Relaxed structures: HfZr2O6

In HfZr2O6, every Hf atom was replaced by Ti, Ge or Nb. Each began in the structure of HfZr2O6, and the atoms and the lattice relaxed within its symmetry.

HfZr2O6 (I4/mmm), unstable to distortion according to a learned potential, relaxed in PBEsol (VASP):
{"group": "I4/mmm", "cell": {"a": 3.572, "c": 15.155}, "sites": [["Hf", "2a", 0, 0, 0], ["O", "4d", 0, 0.5, 0.25], ["O", "8g", 0, 0.5, 0.0824], ["Zr", "4e", 0, 0, 0.3337]]}

TiZr2O6 (I4/mmm), unstable to distortion according to a learned potential, relaxed in PBEsol (VASP):
{"group": "I4/mmm", "cell": {"a": 3.521, "c": 14.951}, "sites": [["O", "4d", 0, 0.5, 0.25], ["O", "8g", 0, 0.5, 0.0793], ["Ti", "2a", 0, 0, 0], ["Zr", "4e", 0, 0, 0.3355]]}

TiZr2O6 (I4/mmm), held on the lattice of HfZr2O6, relaxed in PBEsol (VASP):
{"group": "I4/mmm", "cell": {"a": 3.572, "c": 15.155}, "sites": [["O", "4d", 0, 0.5, 0.25], ["O", "8g", 0, 0.5, 0.0796], ["Ti", "2a", 0, 0, 0], ["Zr", "4e", 0, 0, 0.3353]]}
